Crystal record: V2Cu3Zn (P4/mmm)

This crystal was derived from V2Pt3Zn (P4/mmm) by replacing Pt by Cu.

We optimised the atoms and lattice with plane-wave r2SCAN in our DFT code, keeping the symmetry. For comparison we relaxed it with PBEsol (our DFT code).

Computing times, on virtual CPUs of a shared AMD EPYC server
Method | k-points | One run
r2SCAN (our DFT code) | 14×14×4 | 60 s on 1 CPU
PBEsol (our DFT code) | 14×14×4 | 30 s on 1 CPU
v2-sregTM (VASP) | 14×14×4 | not given
r2SCAN+rVV10 (our DFT code) | 14×14×4 | 36 s on 1 CPU
HSE06 (our DFT code) | 11×11×3 | 40 s on 4 CPUs
One run is the wall time to compute the 6-atom cell from scratch, at fixed geometry with those k-points, plus any analysis of its bands, orbitals and charges, which differs between methods.

The plasma energy is the unscreened one, from the bands' slopes on the Fermi surface, which was sampled on a fine grid of its own, and not on the k-mesh. It is not the plasmon's energy, which is shifted by transitions between bands. Among metals that have been measured, Drude fits to optical data mostly come within 10% of such values for simple and noble metals. They are up to about 40% lower for transition metals and their compounds, and lower still for strongly correlated ones. The mean over directions is a root mean square, and can be far from the value in any one direction: here the values in the basal plane and along c differ by a factor of up to 1.7. The resistivity is only the part that phonons cause in a perfect, ordered crystal, by the Boltzmann equation with harmonic phonons and no thermal expansion. In tests, half of 74 compounds measured 1.1 to 2 times r2SCAN's value, or 1.2 to 2.1 times PBEsol's, in part from their defects. A quarter measured more, carbides often several times as much, and a few about a third less than was computed. The mean over directions is the inverse of the mean conductivity, and is near a polycrystal's value.

data_V2Cu3Zn
_symmetry_space_group_name_H-M 'P4/mmm'
_symmetry_Int_Tables_number 123
_cell_length_a 2.566
_cell_length_b 2.566
_cell_length_c 11.253
_cell_angle_alpha 90
_cell_angle_beta 90
_cell_angle_gamma 90
loop_
_atom_site_label
_atom_site_fract_x
_atom_site_fract_y
_atom_site_fract_z
V1 0 0 0.1684
Zn1 0 0 0.5
Cu1 0.5 0.5 0
Cu2 0.5 0.5 0.3371

At 0 K, r2SCAN finds no imaginary vibration in a supercell of 300 atoms. In r2SCAN it is unstable against its elements.

Property | r2SCAN | PBEsol
Formation energy (eV/atom) | 0.050 | 0.046
Volume per atom (Å³) | 12.35 | 12.16
Resistivity from phonons at 300 K (mean over directions), in μΩ cm | 20.6 | 19.8
Drude plasma energy (mean over directions), in eV | 5.76 | 5.77

It has no band gap in r2SCAN, and the states at the Fermi level are mainly V d. It has none in HSE06 either.